Relaxed structures from a DFT study of interstitial As in Ta3N5 (Cmcm)

They can include metastable forms and reference structures, such as a clean host or a free molecule. Learned potentials proposed many of the starting structures, and made any amorphous part.

A periodic cell (AsN100Ta60, charge +1), relaxed in r2SCAN:
161
Lattice="5.8084 -5.1308 10.2984 5.8084 -5.1308 -10.2984 13.553 5.1308 0" pbc="T T T"
Ta 15.488 -1.386 -9.69
N 13.547 -1.956 -9.546
N 5.831 -4.664 -9.078
Ta 9.676 -3.116 -7.725
Ta 13.543 -3.093 -7.724
N 11.609 -2.416 -7.724
N 15.488 -2.434 -7.724
N 5.831 -4.664 -6.37
N 9.682 -4.655 -6.374
N 13.528 -4.611 -6.363
N 15.468 0.457 -6.37
N 9.676 -1.978 -5.91
N 13.546 -1.956 -5.902
N 17.43 -1.977 -5.909
N 21.304 -1.982 -5.914
Ta 9.676 -6.504 -5.759
Ta 7.744 -1.371 -5.776
Ta 11.611 -1.368 -5.767
Ta 15.487 -1.386 -5.757
Ta 19.365 -1.384 -5.766
Ta 5.825 -3.776 -4.531
Ta 9.681 -3.766 -4.542
Ta 17.428 -3.761 -4.53
Ta 13.547 -3.745 -4.517
Ta 15.482 1.361 -4.517
N 3.884 -3.155 -4.394
N 7.75 -3.163 -4.384
N 11.607 -3.153 -4.38
N 15.489 -3.17 -4.383
N 19.368 -3.167 -4.388
N 13.548 1.955 -4.377
N 9.679 -5.619 -3.921
N 13.539 -5.59 -3.897
N 7.748 -0.487 -3.932
N 11.602 -0.486 -3.919
N 15.507 -0.499 -3.918
N 19.367 -0.492 -3.922
N 11.62 -7.835 -2.574
Ta 9.685 -7.155 -2.585
Ta 13.547 -7.142 -2.574
N 5.812 -2.705 -2.576
N 9.679 -2.72 -2.556
N 13.55 -2.691 -2.566
N 17.428 -2.707 -2.576
N 21.304 -2.714 -2.573
Ta 3.876 -2.023 -2.563
Ta 7.738 -2.011 -2.576
Ta 11.627 -2.012 -2.571
Ta 15.498 -2.022 -2.572
Ta 19.365 -2.029 -2.578
N 11.619 2.424 -2.573
N 15.496 2.417 -2.577
Ta 13.557 3.102 -2.571
N 7.729 -0.459 -1.253
N 9.68 -5.619 -1.217
N 13.556 -5.618 -1.218
N 17.411 -5.617 -1.231
N 21.316 -5.629 -1.231
N 3.87 -0.487 -1.228
N 11.628 -0.483 -1.226
N 15.497 -0.491 -1.222
N 19.361 -0.492 -1.231
N 9.692 -8.287 -0.755
N 13.558 -8.294 -0.765
N 3.875 -3.172 -0.767
N 7.747 -3.153 -0.756
N 15.488 -3.167 -0.76
N 19.356 -3.176 -0.772
N 9.68 1.96 -0.766
N 13.559 1.963 -0.761
Ta 9.683 -3.751 -0.679
N 11.612 -3.167 -0.747
Ta 11.632 -8.907 -0.619
Ta 5.812 -3.77 -0.629
Ta 13.556 -3.765 -0.615
Ta 17.421 -3.77 -0.62
Ta 21.29 -3.769 -0.633
Ta 7.738 1.385 -0.633
Ta 11.619 1.37 -0.621
Ta 15.493 1.356 -0.617
Ta 9.685 -6.561 0.593
Ta 13.552 -6.502 0.627
Ta 17.42 -6.499 0.618
Ta 3.868 -1.374 0.61
Ta 11.635 -1.362 0.619
Ta 15.494 -1.374 0.621
Ta 19.355 -1.384 0.605
Ta 7.716 -1.322 0.604
Ta 13.557 3.747 0.617
N 5.8 -1.978 0.737
N 21.287 -2.04 0.708
N 11.62 -7.116 0.766
N 15.485 -7.109 0.76
N 13.559 -1.973 0.755
N 17.429 -1.975 0.758
N 9.669 -1.938 0.75
N 15.496 3.149 0.764
N 11.622 3.154 0.759
N 21.275 -4.674 1.22
N 5.836 -4.649 1.221
N 13.548 -4.648 1.227
N 17.422 -4.649 1.224
N 3.873 0.476 1.224
N 7.72 0.52 1.213
N 11.625 0.484 1.225
N 15.491 0.476 1.228
N 9.7 -4.652 1.252
Ta 11.62 -8.276 2.574
N 9.679 -7.673 2.574
N 13.559 -7.564 2.574
As 8.263 -5.005 2.574
Ta 21.286 -3.18 2.574
Ta 5.823 -3.059 2.574
Ta 13.55 -3.11 2.574
Ta 17.43 -3.117 2.574
Ta 9.626 -2.893 2.573
N 3.896 -2.444 2.574
N 11.633 -2.387 2.574
N 15.493 -2.435 2.575
N 19.37 -2.428 2.574
N 7.693 -2.114 2.574
Ta 11.615 2.019 2.574
Ta 15.49 2.01 2.574
N 13.56 2.69 2.574
N 9.695 -4.653 3.898
N 5.84 -4.65 3.928
N 13.548 -4.648 3.921
N 17.422 -4.649 3.925
N 11.625 0.484 3.923
N 15.491 0.476 3.921
N 11.619 -7.116 4.382
N 5.799 -1.978 4.412
N 13.558 -1.974 4.393
N 17.428 -1.975 4.391
N 21.288 -2.04 4.441
N 9.668 -1.938 4.398
Ta 11.634 -1.362 4.53
Ta 15.493 -1.373 4.528
Ta 19.355 -1.384 4.544
Ta 7.715 -1.321 4.545
Ta 9.685 -6.561 4.559
Ta 5.813 -3.769 5.777
Ta 9.684 -3.751 5.826
Ta 13.557 -3.765 5.763
Ta 17.422 -3.77 5.768
Ta 15.493 1.356 5.765
N 3.875 -3.171 5.915
N 7.747 -3.153 5.906
N 11.613 -3.167 5.896
N 15.489 -3.168 5.909
N 9.683 -5.618 6.367
N 11.627 -0.483 6.374
N 15.496 -0.491 6.37
N 19.359 -0.492 6.38
N 9.679 -2.72 7.705
N 13.55 -2.691 7.715
Ta 11.627 -2.012 7.72
Ta 15.498 -2.022 7.722
N 19.368 -0.492 9.071
N 11.606 -3.153 9.529
Ta 9.68 -3.765 9.69

A periodic cell (AsN50Ta30, charge +3), relaxed in r2SCAN:
81
Lattice="0 -10.2616 0 0 0 10.2984 -9.6807 -5.1308 0" pbc="T T T"
Ta -3.873 -11.702 0.536
Ta -9.62 -6.562 0.536
Ta -7.713 -11.585 0.619
Ta -5.778 -6.457 0.616
Ta -1.905 -6.495 0.588
N -9.648 -12.222 0.804
N -5.782 -12.186 0.763
N -7.717 -7.061 0.766
N -3.85 -7.095 0.807
N -1.906 -1.959 0.766
N -3.506 -9.764 1.209
N -0.303 -9.76 1.211
N -7.731 -9.739 1.227
N -5.774 -4.608 1.224
N -1.905 -4.648 1.221
As -1.908 -10.029 2.224
Ta -9.53 -13.254 2.647
N -7.652 -12.633 2.586
Ta -7.764 -8.221 2.589
Ta -3.98 -8.128 2.641
N -1.907 -7.812 2.595
N -9.671 -7.518 2.579
N -5.85 -7.508 2.591
Ta -5.751 -3.091 2.591
Ta -1.917 -3.125 2.593
N -3.831 -2.397 2.572
N -9.568 -14.873 3.905
N -7.696 -9.74 3.942
N -3.914 -9.748 3.9
N -5.796 -4.609 3.94
N -1.907 -4.64 3.931
N -9.642 -12.165 4.359
N -5.766 -12.205 4.409
N -7.73 -7.075 4.411
N -3.856 -7.04 4.354
N -1.909 -1.98 4.42
Ta -3.85 -11.622 4.549
Ta -9.643 -6.489 4.547
Ta -7.675 -11.574 4.564
Ta -1.907 -6.46 4.579
Ta -5.82 -6.444 4.561
Ta -9.643 -13.999 5.774
Ta -7.706 -8.855 5.785
Ta -3.85 -8.866 5.771
Ta -5.789 -3.726 5.787
Ta -1.907 -3.712 5.789
N -7.719 -13.38 5.92
N -9.645 -8.251 5.92
N -1.905 -8.27 5.901
N -5.769 -8.249 5.918
N -3.846 -3.124 5.924
N -7.711 -10.707 6.393
N -3.819 -10.707 6.371
N -5.788 -5.578 6.392
N -1.908 -5.598 6.371
N -0.002 -0.445 6.373
N -9.651 -12.959 7.731
N -5.78 -12.929 7.736
Ta -7.694 -12.242 7.729
Ta -3.84 -12.239 7.704
N -7.708 -7.796 7.738
N -3.839 -7.831 7.733
Ta -9.633 -7.108 7.706
Ta -5.782 -7.114 7.727
Ta -1.899 -7.133 7.714
N -1.904 -2.669 7.729
N -7.719 -10.713 9.079
N -3.951 -10.707 9.075
N -9.542 -5.573 9.074
N -5.768 -5.584 9.079
N -1.91 -5.599 9.079
N -9.655 -8.246 9.545
N -1.907 -8.243 9.519
N -3.84 -3.115 9.547
Ta -9.661 -13.973 9.619
N -7.726 -13.394 9.561
Ta -3.842 -8.846 9.617
N -5.769 -8.263 9.564
Ta -7.699 -8.869 9.677
Ta -1.909 -3.751 9.677
Ta -5.804 -3.739 9.675

A periodic cell (AsN50Ta30, charge +3), relaxed in r2SCAN:
81
Lattice="0 -10.2616 0 0 0 10.2984 -9.6807 -5.1308 0" pbc="T T T"
Ta -7.731 -11.617 0.593
Ta -3.916 -11.562 0.581
Ta -9.669 -6.465 0.564
Ta -1.935 -6.513 0.586
Ta -5.779 -6.438 0.591
N -5.824 -12.203 0.732
N -3.859 -7.059 0.745
N 0 -7.111 0.733
N -7.737 -7.037 0.812
N -1.951 -1.889 0.816
N -9.679 -14.904 1.221
N -7.657 -9.749 1.228
N -3.896 -9.73 1.21
N -5.811 -4.604 1.213
N -1.859 -4.614 1.278
Ta -7.593 -8.159 2.538
Ta -2.124 -2.944 2.532
Ta -5.879 -13.353 2.565
N -7.771 -12.644 2.569
Ta -0.005 -8.255 2.567
Ta -3.84 -8.216 2.564
N -5.735 -7.498 2.572
N -1.918 -7.52 2.577
N 0.001 -2.772 2.556
N -3.977 -2.374 2.563
As -0.146 -4.794 2.719
N -9.676 -14.909 3.928
N -7.937 -9.76 3.92
N -3.876 -9.733 3.928
N -5.811 -4.604 3.928
N -1.661 -4.627 3.91
N -7.743 -7.062 4.329
N -1.948 -1.93 4.321
N -9.677 -12.24 4.402
N -5.82 -12.194 4.396
N -3.868 -7.056 4.393
Ta -5.802 -6.447 4.54
Ta -7.735 -11.644 4.582
Ta -3.899 -11.572 4.552
Ta -1.951 -6.562 4.6
Ta -9.676 -6.478 4.581
Ta -9.671 -13.998 5.774
Ta -7.75 -8.859 5.786
Ta -3.894 -8.856 5.774
Ta -5.795 -3.725 5.768
Ta -1.927 -3.721 5.812
N -7.741 -13.387 5.92
N -9.676 -8.252 5.919
N -5.819 -8.253 5.894
N -1.932 -8.241 5.907
N -3.851 -3.121 5.89
N -7.683 -10.704 6.377
N -3.866 -10.707 6.378
N -9.679 -5.603 6.369
N -5.815 -5.574 6.373
N -2.021 -5.571 6.368
N -5.792 -12.917 7.72
Ta -7.73 -12.246 7.729
Ta -3.867 -12.243 7.722
N -7.74 -7.813 7.721
N -3.873 -7.795 7.713
N -0.002 -7.807 7.72
Ta -9.656 -7.138 7.734
Ta -5.798 -7.105 7.716
Ta -1.937 -7.109 7.734
N -1.924 -2.717 7.722
N -7.774 -10.706 9.066
N -3.87 -10.7 9.056
N -9.677 -5.598 9.076
N -5.793 -5.572 9.06
N -1.949 -5.568 9.078
N -7.74 -13.39 9.523
N -5.812 -8.242 9.534
N -1.937 -8.24 9.531
N -3.852 -3.116 9.547
N -9.674 -8.264 9.552
Ta -9.676 -13.975 9.666
Ta -7.732 -8.867 9.668
Ta -3.888 -8.843 9.663
Ta -5.799 -3.719 9.664
Ta -1.934 -3.728 9.659

A periodic cell (AsN50Ta30, charge +3), relaxed in r2SCAN:
81
Lattice="0 -10.2616 0 0 0 10.2984 -9.6807 -5.1308 0" pbc="T T T"
Ta -7.753 -11.704 0.565
Ta -3.865 -11.644 0.587
Ta -5.797 -6.5 0.569
Ta -1.925 -6.471 0.602
Ta -0.054 -1.325 0.577
N -5.812 -12.271 0.732
N -1.959 -1.97 0.734
N -9.676 -12.212 0.752
N -7.771 -7.053 0.818
N -3.872 -7.072 0.818
N -3.823 -9.782 1.216
N -0.03 -9.755 1.211
N -5.815 -4.673 1.222
N -1.948 -4.631 1.216
N -7.587 -9.77 1.285
Ta -9.661 -13.373 2.571
N -7.732 -12.678 2.574
As -6.102 -9.93 2.589
Ta -3.731 -8.215 2.566
Ta -7.963 -8.052 2.562
N -5.818 -7.935 2.57
N -1.875 -7.529 2.574
Ta -5.819 -3.155 2.572
Ta -2.027 -3.121 2.57
N -3.906 -2.415 2.571
N -0.126 -2.383 2.569
N -7.555 -9.775 3.871
N -3.879 -9.785 3.93
N -0.022 -9.758 3.935
N -5.811 -4.674 3.925
N -1.937 -4.632 3.93
N -7.771 -7.063 4.323
N -3.875 -7.076 4.327
N -5.811 -12.272 4.412
N -9.679 -12.213 4.392
N -1.959 -1.97 4.406
Ta -1.932 -6.474 4.543
Ta -7.759 -11.713 4.588
Ta -3.869 -11.648 4.568
Ta -5.801 -6.502 4.578
Ta -0.053 -1.33 4.566
Ta -7.74 -8.877 5.802
Ta -3.867 -8.899 5.771
Ta -0.027 -8.873 5.778
Ta -5.801 -3.753 5.774
Ta -1.93 -3.751 5.772
N -7.749 -13.39 5.907
N -9.662 -8.277 5.893
N -5.806 -8.284 5.906
N -1.946 -8.274 5.903
N -3.872 -3.161 5.927
N -7.808 -10.723 6.361
N -3.865 -10.737 6.383
N -5.813 -5.632 6.364
N -1.943 -5.601 6.374
N -0.005 -0.465 6.386
N -5.822 -12.966 7.722
Ta -7.751 -12.26 7.724
Ta -3.866 -12.278 7.724
N -7.735 -7.882 7.725
N -3.872 -7.834 7.723
N -0.004 -7.819 7.72
Ta -5.779 -7.165 7.727
Ta -1.932 -7.128 7.721
N -1.92 -2.681 7.724
Ta -0.001 -2.009 7.722
N -7.792 -10.722 9.082
N -3.887 -10.738 9.06
N -5.808 -5.628 9.079
N -1.929 -5.601 9.067
N -0.003 -0.464 9.055
N -7.752 -13.389 9.537
N -5.805 -8.285 9.548
N -1.946 -8.271 9.539
N -3.874 -3.161 9.521
Ta -7.745 -8.876 9.638
N -9.664 -8.276 9.554
Ta -3.865 -8.901 9.67
Ta -0.029 -8.871 9.664
Ta -5.805 -3.747 9.67
Ta -1.933 -3.749 9.666

A periodic cell (AsN50Ta30, charge +3), relaxed in HSE06:
81
Lattice="0 -10.2616 0 0 0 10.2984 -9.6807 -5.1308 0" pbc="T T T"
Ta -7.732 -11.634 0.63
Ta -3.897 -11.615 0.608
Ta -9.678 -6.492 0.606
Ta -5.777 -6.479 0.603
Ta -1.944 -6.503 0.625
N -0.004 -7.12 0.73
N -5.815 -12.234 0.759
N -7.736 -7.082 0.766
N -3.868 -7.104 0.762
N -1.945 -1.955 0.767
N -7.681 -9.755 1.242
N -3.89 -9.77 1.215
N -0.006 -9.778 1.212
N -5.804 -4.639 1.216
N -1.994 -4.629 1.243
Ta -0.014 -8.29 2.519
Ta -7.705 -8.163 2.508
Ta -1.99 -3.036 2.51
N -7.751 -12.695 2.579
Ta -3.867 -8.255 2.556
N -1.938 -7.578 2.588
N -5.8 -7.549 2.577
Ta -5.839 -3.122 2.556
N -3.889 -2.418 2.568
N -0.002 -2.396 2.571
As -9.68 -10.415 3.149
N -3.857 -9.763 3.949
N -5.815 -4.633 3.948
N -9.668 -14.863 3.972
N -8.095 -9.777 3.957
N -1.583 -4.647 3.954
N -9.678 -12.048 4.297
N -5.78 -12.217 4.38
N -7.751 -7.14 4.385
N -3.904 -7.082 4.386
N -1.937 -2.011 4.379
Ta -3.847 -11.618 4.538
Ta -5.834 -6.489 4.535
Ta 0 -1.376 4.515
Ta -7.637 -11.709 4.67
Ta -2.043 -6.584 4.665
Ta -9.679 -14.062 5.805
Ta -3.9 -8.903 5.787
Ta -5.778 -3.772 5.782
Ta -1.926 -3.706 5.849
N -7.751 -13.366 5.897
Ta -7.752 -8.834 5.851
N -5.812 -8.279 5.906
N -9.677 -8.215 5.936
N -1.917 -8.238 5.888
N -3.859 -3.145 5.907
N -7.594 -10.708 6.386
N -3.852 -10.738 6.375
N -5.834 -5.605 6.374
N -2.08 -5.58 6.383
N -0.006 -0.459 6.386
N -5.802 -12.953 7.723
N -9.673 -12.924 7.732
Ta -3.877 -12.261 7.74
N -7.738 -7.833 7.724
N -3.861 -7.821 7.713
Ta -5.774 -7.129 7.738
N -1.928 -2.71 7.726
Ta -7.724 -12.243 7.773
Ta -9.666 -7.128 7.763
Ta -1.926 -7.111 7.773
N -7.766 -10.728 9.098
N -3.875 -10.733 9.077
N -9.675 -5.598 9.081
N -5.786 -5.601 9.076
N -1.907 -5.597 9.097
N -7.735 -13.394 9.537
N -9.674 -8.266 9.55
N -5.806 -8.269 9.53
N -1.94 -8.265 9.531
N -3.865 -3.14 9.537
Ta -9.68 -13.989 9.664
Ta -7.734 -8.883 9.691
Ta -3.88 -8.882 9.678
Ta -5.798 -3.748 9.675
Ta -1.943 -3.748 9.691

A periodic cell (AsN50Ta30, charge +2, net moment 1 μB), relaxed in HSE06:
81
Lattice="0 -10.2616 0 0 0 10.2984 -9.6807 -5.1308 0" pbc="T T T"
Ta -7.769 -11.635 0.606
Ta -3.851 -11.644 0.596
Ta -5.797 -6.608 0.554
Ta -1.938 -6.518 0.609
Ta -0.02 -1.401 0.584
N -7.761 -7.143 0.717
N -5.809 -12.252 0.753
N -3.875 -7.13 0.769
N -0.013 -7.131 0.753
N -1.943 -2.003 0.752
N -9.656 -14.932 1.211
N -7.767 -9.786 1.204
N -3.862 -9.801 1.206
N -1.95 -4.668 1.213
N -5.972 -4.672 1.27
Ta -5.792 -13.205 2.567
N -7.763 -12.544 2.57
Ta -7.775 -8.305 2.57
Ta -3.889 -8.284 2.568
Ta -0.031 -8.224 2.569
N -5.817 -7.638 2.571
N -1.933 -7.592 2.57
As -7.339 -5.107 2.573
Ta -1.928 -3.14 2.57
N -0.005 -2.457 2.57
N -3.859 -2.423 2.571
N -9.644 -14.935 3.931
N -7.772 -9.787 3.939
N -3.855 -9.802 3.939
N -5.983 -4.676 3.878
N -1.942 -4.668 3.93
N -5.812 -12.255 4.386
N -7.76 -7.148 4.425
N -3.874 -7.13 4.371
N -0.013 -7.135 4.387
N -1.943 -2.006 4.389
Ta -7.77 -11.632 4.54
Ta -3.855 -11.646 4.546
Ta -1.941 -6.517 4.537
Ta -5.796 -6.614 4.597
Ta -0.021 -1.402 4.561
Ta -7.771 -8.903 5.783
Ta -3.854 -8.919 5.768
Ta -0.005 -8.91 5.766
Ta -5.829 -3.758 5.807
Ta -1.952 -3.787 5.761
N -7.75 -13.42 5.914
N -5.802 -8.278 5.904
N -1.936 -8.305 5.914
N -3.892 -3.178 5.905
N -0.014 -3.178 5.928
N -7.745 -10.754 6.373
N -3.88 -10.764 6.373
N -5.759 -5.622 6.353
N -1.95 -5.635 6.363
N -0.028 -0.499 6.369
N -5.822 -13.031 7.721
Ta -7.766 -12.281 7.724
Ta -3.849 -12.296 7.72
N -3.872 -7.85 7.723
N -7.736 -7.826 7.721
N -0.002 -7.843 7.722
Ta -5.785 -7.15 7.723
Ta -1.933 -7.158 7.721
N -1.953 -2.709 7.72
Ta -0.002 -2.028 7.722
N -7.756 -10.751 9.064
N -3.872 -10.764 9.067
N -5.763 -5.621 9.088
N -1.942 -5.634 9.078
N -0.021 -0.498 9.069
N -7.749 -13.417 9.532
N -5.804 -8.278 9.54
N -1.938 -8.305 9.531
N -3.892 -3.178 9.537
N -0.015 -3.176 9.517
Ta -5.827 -3.756 9.626
Ta -7.771 -8.901 9.658
Ta -3.857 -8.916 9.668
Ta -0.011 -8.909 9.669
Ta -1.953 -3.786 9.677

A periodic cell (AsN50Ta30, charge +1), relaxed in HSE06:
81
Lattice="0 -10.2616 0 0 0 10.2984 -9.6807 -5.1308 0" pbc="T T T"
Ta -3.86 -11.658 0.615
Ta -7.777 -11.618 0.595
Ta -5.81 -6.58 0.597
Ta -1.943 -6.525 0.613
Ta -0.013 -1.4 0.597
N -5.826 -12.237 0.746
N -7.766 -7.168 0.697
N -0.017 -7.137 0.735
N -3.877 -7.14 0.774
N -1.942 -2.006 0.756
N -9.64 -14.931 1.213
N -7.786 -9.778 1.199
N -3.859 -9.81 1.209
N -1.953 -4.672 1.216
N -5.844 -4.677 1.252
Ta -9.672 -13.345 2.569
Ta -5.888 -13.188 2.565
N -7.8 -12.397 2.564
Ta -7.782 -8.308 2.571
Ta -3.883 -8.293 2.566
N -5.817 -7.689 2.57
N -1.911 -7.593 2.568
As -7.284 -5.052 2.583
Ta -1.956 -3.139 2.571
N -3.872 -2.422 2.572
N -0.009 -2.444 2.571
N -9.645 -14.936 3.929
N -7.805 -9.78 3.943
N -3.85 -9.811 3.935
N -5.833 -4.685 3.897
N -1.94 -4.676 3.93
N -5.831 -12.24 4.389
N -7.766 -7.178 4.447
N -3.876 -7.143 4.367
N -0.015 -7.144 4.405
N -1.944 -2.009 4.389
Ta -3.866 -11.659 4.528
Ta -1.945 -6.529 4.531
Ta -0.016 -1.402 4.547
Ta -7.778 -11.617 4.551
Ta -5.809 -6.588 4.556
Ta -7.768 -8.888 5.787
Ta -3.863 -8.924 5.763
Ta -0.004 -8.913 5.768
Ta -5.819 -3.771 5.802
Ta -1.953 -3.789 5.759
N -7.744 -13.435 5.915
N -5.799 -8.29 5.909
N -1.938 -8.313 5.917
N -3.892 -3.18 5.903
N -0.022 -3.183 5.934
N -7.728 -10.75 6.381
N -3.886 -10.77 6.368
N -5.797 -5.633 6.353
N -1.956 -5.639 6.362
N -0.025 -0.505 6.367
N -5.813 -13.019 7.723
Ta -7.755 -12.281 7.723
Ta -3.853 -12.287 7.72
N -3.872 -7.851 7.724
N -7.742 -7.825 7.722
N 0 -7.844 7.721
Ta -5.788 -7.158 7.723
Ta -1.936 -7.163 7.721
N -1.958 -2.712 7.721
Ta -0.011 -2.03 7.722
N -3.873 -10.767 9.073
N -7.758 -10.746 9.051
N -5.789 -5.632 9.09
N -1.943 -5.637 9.075
N -0.027 -0.501 9.071
N -7.744 -13.428 9.528
N -5.803 -8.29 9.536
N -1.939 -8.31 9.528
N -3.89 -3.18 9.54
N -0.023 -3.176 9.514
Ta -5.818 -3.767 9.629
Ta -7.769 -8.888 9.654
Ta -3.867 -8.918 9.671
Ta -0.009 -8.91 9.667
Ta -1.955 -3.791 9.68

A periodic cell (AsN50Ta30, net moment 1 μB), relaxed in HSE06:
81
Lattice="0 -10.2616 0 0 0 10.2984 -9.6807 -5.1308 0" pbc="T T T"
Ta -7.743 -11.615 0.602
Ta -3.889 -11.613 0.615
Ta -5.778 -6.48 0.607
Ta -1.921 -6.477 0.631
Ta -0.015 -1.353 0.625
N -7.734 -7.066 0.735
N -1.964 -1.963 0.742
N -9.679 -12.204 0.782
N -5.82 -12.228 0.781
N -3.862 -7.099 0.761
N -3.891 -9.764 1.228
N -0.027 -9.751 1.21
N -7.705 -9.745 1.194
N -5.795 -4.635 1.214
N -1.916 -4.622 1.239
Ta -7.731 -8.114 2.521
N -0.038 -2.181 2.516
N -7.754 -12.753 2.592
Ta -0.028 -8.267 2.599
Ta -3.882 -8.24 2.577
N -1.95 -7.553 2.589
N -5.78 -7.489 2.564
Ta -5.829 -3.123 2.58
Ta -1.962 -3.057 2.567
N -3.865 -2.418 2.57
As -9.234 -10.021 3.33
N -7.351 -9.778 3.879
N -3.87 -9.782 3.944
N -0.041 -9.799 3.925
N -5.807 -4.659 3.933
N -1.994 -4.664 3.95
N -5.794 -12.272 4.391
N -7.768 -7.128 4.376
N -3.889 -7.12 4.41
N -1.95 -2.001 4.398
Ta -7.742 -11.687 4.547
Ta -3.88 -11.635 4.546
N -0.061 -7.27 4.478
Ta -5.819 -6.506 4.543
Ta -0.024 -1.351 4.525
Ta -1.974 -6.539 4.582
Ta -7.772 -8.884 5.782
Ta -3.899 -8.895 5.776
Ta -0.022 -8.876 5.805
Ta -5.807 -3.761 5.764
Ta -1.956 -3.765 5.797
N -7.738 -13.415 5.917
N -5.819 -8.277 5.931
N -3.879 -3.155 5.939
N -0.021 -3.182 5.934
N -1.968 -8.304 5.967
N -7.813 -10.745 6.347
N -3.901 -10.745 6.373
N -9.675 -5.636 6.36
N -5.825 -5.612 6.369
N -1.957 -5.621 6.392
N -5.815 -12.943 7.73
Ta -7.742 -12.265 7.725
Ta -3.875 -12.267 7.736
N -7.748 -7.842 7.704
N -3.881 -7.811 7.745
N -0.002 -7.821 7.724
Ta -5.799 -7.136 7.724
N -1.941 -2.686 7.738
Ta -0.002 -1.993 7.723
Ta -1.938 -7.14 7.752
N -0.001 -0.447 9.049
N -7.744 -10.731 9.069
N -3.88 -10.727 9.083
N -5.799 -5.589 9.069
N -1.937 -5.594 9.099
N -7.749 -13.391 9.54
N -5.809 -8.264 9.533
N -1.937 -8.269 9.549
N -3.88 -3.142 9.539
N 0.001 -3.123 9.544
Ta -7.746 -8.873 9.665
Ta -3.879 -8.872 9.687
Ta -0.007 -8.885 9.687
Ta -5.816 -3.744 9.678
Ta -1.94 -3.734 9.687

A periodic cell (AsN50Ta30, charge -1), relaxed in HSE06:
81
Lattice="0 -10.2616 0 0 0 10.2984 -9.6807 -5.1308 0" pbc="T T T"
Ta -7.744 -11.609 0.597
Ta -3.892 -11.618 0.616
Ta -5.786 -6.483 0.597
Ta -1.923 -6.471 0.627
Ta -0.009 -1.354 0.637
N -7.734 -7.073 0.738
N -1.966 -1.96 0.737
N -5.824 -12.229 0.777
N -3.865 -7.1 0.752
N -0.001 -7.059 0.795
N -3.894 -9.765 1.221
N -7.69 -9.748 1.17
N -0.014 -9.747 1.217
N -5.799 -4.641 1.212
N -1.936 -4.622 1.234
Ta -7.717 -8.172 2.52
N -0.043 -2.207 2.507
N -7.746 -12.738 2.593
Ta -3.887 -8.242 2.572
Ta -0.028 -8.249 2.597
N -1.958 -7.554 2.582
N -5.781 -7.49 2.553
Ta -5.82 -3.13 2.574
Ta -1.959 -3.069 2.558
N -3.867 -2.421 2.559
As -9.173 -9.89 3.656
N -7.187 -9.8 3.864
N -3.862 -9.783 3.935
N -0.057 -9.798 3.92
N -5.806 -4.668 3.928
N -2.01 -4.661 3.952
N -5.77 -12.296 4.389
N -7.772 -7.111 4.364
N -3.89 -7.123 4.402
N -1.952 -1.998 4.388
Ta -7.712 -11.685 4.522
Ta -3.873 -11.632 4.549
N -0.06 -7.262 4.456
Ta -5.829 -6.52 4.546
Ta -0.025 -1.349 4.535
Ta -1.974 -6.545 4.574
Ta -7.834 -8.927 5.684
Ta -3.919 -8.894 5.769
Ta -0.026 -8.877 5.788
Ta -5.802 -3.767 5.759
Ta -1.957 -3.761 5.794
N -7.736 -13.424 5.903
N -5.825 -8.274 5.918
N -3.876 -3.152 5.943
N -1.972 -8.299 5.956
N -0.076 -3.107 6.009
N -7.758 -10.757 6.36
N -3.911 -10.746 6.372
N -9.667 -5.617 6.364
N -5.819 -5.617 6.366
N -1.947 -5.623 6.387
N -5.819 -12.961 7.729
Ta -7.743 -12.264 7.703
Ta -3.878 -12.267 7.743
N -7.755 -7.833 7.707
N -3.883 -7.821 7.735
N -0.005 -7.818 7.718
Ta -5.819 -7.158 7.703
Ta -9.668 -7.131 7.738
Ta -1.939 -7.145 7.739
N -1.964 -2.679 7.767
N -7.76 -10.736 9.063
N -3.884 -10.726 9.082
N -5.816 -5.594 9.063
N -1.944 -5.594 9.094
N -0.017 -0.433 9.063
N -7.754 -13.394 9.542
N -5.809 -8.268 9.524
N -1.938 -8.264 9.546
N -3.894 -3.144 9.547
N -0.005 -3.125 9.549
Ta -7.751 -8.878 9.654
Ta -3.881 -8.867 9.682
Ta -0.007 -8.882 9.689
Ta -5.831 -3.752 9.67
Ta -1.952 -3.731 9.678
